Relaxed structures: VSn2TaSe8

In VSn2TaSe8, one Se atom in 16 (next to 1 Sn and 2 Ta) was replaced by Sb, Te or Bi. All runs used one cell of 24 atoms, in which the atoms and the lattice relaxed.

VSn2TaSe8 (P2/m), spin-polarized, relaxed in rVV10:
{"group": "P2/m", "cell": {"a": 6.867, "b": 3.705, "c": 11.764, "beta": 90.61}, "sites": [["Se", "2m", 0.2958, 0, 0.1302], ["Se", "2m", 0.3499, 0, 0.6332], ["Se", "2n", 0.1486, 0.5, 0.875], ["Se", "2n", 0.1957, 0.5, 0.3646], ["Sn", "1c", 0, 0, 0.5], ["Sn", "1e", 0.5, 0.5, 0], ["Ta", "1h", 0.5, 0.5, 0.5], ["V", "1a", 0, 0, 0]]}

Sb substituting for Se (next to 1 Sn and 2 Ta) in VSn2TaSe8 (P2/m), 1 in 16, spin-polarized, relaxed in r2SCAN+D3(BJ):
24
Lattice="0 -7.4612 0 6.6795 -3.7306 -0.5085 -0.8421 3.7306 12.2205" pbc="T T T"
V 0.427 -7.461 0.042
Se 5.059 -7.461 1.137
Se 5.109 -3.731 1.132
Se 1.546 -5.631 1.378
Se 1.546 -1.83 1.378
Sb 2.282 -7.461 3.463
Se 4.079 -5.581 4.254
Se 4.079 -1.88 4.254
Se 1.265 -3.731 4.641
Sn -0.213 0 5.478
Sn 5.657 -7.461 5.643
Ta 2.53 -5.295 6.278
Ta 2.53 -2.166 6.278
Se 3.486 0 7.356
Se 0.381 -1.731 7.484
Se 0.381 1.731 7.484
Se 3.724 -3.731 7.717
Se 5.133 -5.595 10.333
Se 5.133 -1.866 10.333
Se 1.516 -3.731 10.572
Se 1.528 0 10.641
Sn 2.949 -5.593 11.903
Sn 2.949 -1.869 11.903
V -0.548 0 12.191

Sb substituting for Se (next to 1 Sn and 2 Ta) in VSn2TaSe8 (P2/m), 1 in 16, spin-polarized, relaxed in rVV10:
24
Lattice="0 -7.5825 0 6.877 -3.7912 -0.4064 -0.6817 3.7912 12.2005" pbc="T T T"
Sn 3.826 -9.465 -0.16
Sn 3.826 -5.7 -0.16
V 0.487 -7.582 0.042
Se 5.411 -7.582 1.183
Se 5.314 -3.791 1.201
Se 1.44 -5.707 1.379
Se 1.44 -1.875 1.379
Sb 2.527 -7.582 3.553
Se 4.322 -5.663 4.309
Se 4.322 -1.92 4.309
Se 1.488 -3.791 4.661
Sn -0.04 0 5.498
Sn 5.991 -7.582 5.765
Ta 2.735 -5.395 6.348
Ta 2.735 -2.188 6.348
Se 3.695 0 7.475
Se 0.55 -1.75 7.567
Se 0.55 1.75 7.567
Se 3.939 -3.791 7.806
Se 5.437 -5.697 10.318
Se 5.437 -1.885 10.318
Se 1.617 -3.791 10.557
Se 1.593 0 10.61
V -0.494 0 11.862

Te substituting for Se (next to 1 Sn and 2 Ta) in VSn2TaSe8 (P2/m), 1 in 16, spin-polarized, relaxed in r2SCAN+D3(BJ):
24
Lattice="0 -7.3238 0 6.671 -3.6619 -0.0113 -0.0027 3.6619 12.1044" pbc="T T T"
V 0.076 -7.324 0.015
Sn 3.332 -5.503 0.032
Sn 3.332 -1.82 0.032
Se 1.013 -5.466 1.409
Se 1.013 -1.857 1.409
Se 4.684 -7.324 1.461
Se 4.609 -3.662 1.479
Te 2.343 0 4.29
Se 5.36 -5.498 4.55
Se 5.36 -1.826 4.55
Se 2.285 -3.662 4.588
Sn 0.038 0 5.972
Sn 6.641 -7.324 6.082
Ta 3.327 -5.436 6.186
Ta 3.327 -1.887 6.186
Se 4.351 -7.324 7.65
Se 1.239 -5.519 7.638
Se 1.239 -1.805 7.638
Se 4.431 -3.662 7.663
Se 5.612 -5.508 10.586
Se 2.104 -3.662 10.581
Se 5.612 -1.816 10.586
Se 2.078 0 10.586
V 6.615 -3.662 11.847

Te substituting for Se (next to 1 Sn and 2 Ta) in VSn2TaSe8 (P2/m), 1 in 16, spin-polarized, relaxed in rVV10:
24
Lattice="0 -7.5164 0 6.8854 -3.7582 0.0255 0.0637 3.7582 11.9145" pbc="T T T"
V 0.144 -7.516 0.235
Se 4.92 -7.516 1.485
Se 1.004 -5.619 1.466
Se 4.88 -3.758 1.509
Se 1.004 -1.897 1.466
Te 2.499 -7.516 4.201
Se 5.499 -5.648 4.431
Se 5.499 -1.868 4.431
Se 2.457 -3.758 4.495
Sn 0.057 0 5.772
Sn 6.909 -7.516 5.961
Ta 3.469 -5.57 6.155
Ta 3.469 -1.946 6.155
Se 4.515 -7.516 7.582
Se 1.354 -5.691 7.55
Se 4.589 -3.758 7.624
Se 1.354 -1.826 7.55
Se 5.937 -5.66 10.428
Se 2.071 -3.758 10.398
Se 5.937 -1.857 10.428
Se 2.069 0 10.406
V 6.807 -3.758 11.618
Sn 3.506 -5.603 11.925
Sn 3.506 -1.913 11.925

Bi substituting for Se (next to 1 Sn and 2 Ta) in VSn2TaSe8 (P2/m), 1 in 16, spin-polarized, relaxed in r2SCAN+D3(BJ):
24
Lattice="0.0099 -7.4977 -0.0088 6.656 -3.7589 -0.4067 -0.6582 3.7637 12.3239" pbc="T T T"
Sn 3.517 -5.671 -0.119
V 0.334 -7.649 0.049
Se 5.01 -7.532 1.156
Se 4.946 -3.827 1.167
Se 1.477 -1.936 1.33
Se 1.31 -5.681 1.422
Bi 2.402 -7.416 3.501
Se 4.285 -5.589 4.385
Se 4.281 -1.886 4.424
Se 1.469 -3.715 4.735
Sn -0.039 0.028 5.64
Sn 5.818 -7.49 5.791
Ta 2.69 -5.333 6.373
Ta 2.728 -2.186 6.417
Se 3.629 0.006 7.492
Se 0.562 -1.76 7.592
Se 0.527 1.78 7.605
Se 3.908 -3.793 7.82
Se 5.348 -5.617 10.514
Se 5.097 -1.824 10.452
Se 1.649 -3.74 10.695
Se 1.621 0.029 10.739
Sn 3.125 -5.618 11.961
V -0.464 0.262 12.114

Bi substituting for Se (next to 1 Sn and 2 Ta) in VSn2TaSe8 (P2/m), 1 in 16, spin-polarized, relaxed in rVV10:
24
Lattice="0.0374 -7.6872 0.0264 6.8496 -3.8763 -0.3206 -0.5671 3.8037 12.235" pbc="T T T"
Sn 3.594 -5.784 -0.058
V 0.378 -7.838 0.142
Se 5.264 -7.699 1.213
Se 5.137 -3.881 1.234
Se 1.406 -2.021 1.347
Se 1.338 -5.938 1.577
Bi 2.566 -7.681 3.559
Se 4.498 -5.803 4.386
Se 4.511 -2.031 4.436
Se 1.705 -3.867 4.716
Sn 0.022 -0.024 5.633
Sn 6.133 -7.75 5.81
Ta 2.887 -5.526 6.423
Ta 2.926 -2.316 6.46
Se 3.764 -0.044 7.467
Se 0.719 -1.863 7.615
Se 0.655 1.782 7.612
Se 4.097 -3.955 7.907
Se 5.375 -1.85 10.389
Se 5.645 -5.763 10.516
Se 1.68 -3.866 10.654
Se 1.638 -0.019 10.652
Sn 3.294 -5.792 11.929
V -0.46 0.286 11.934
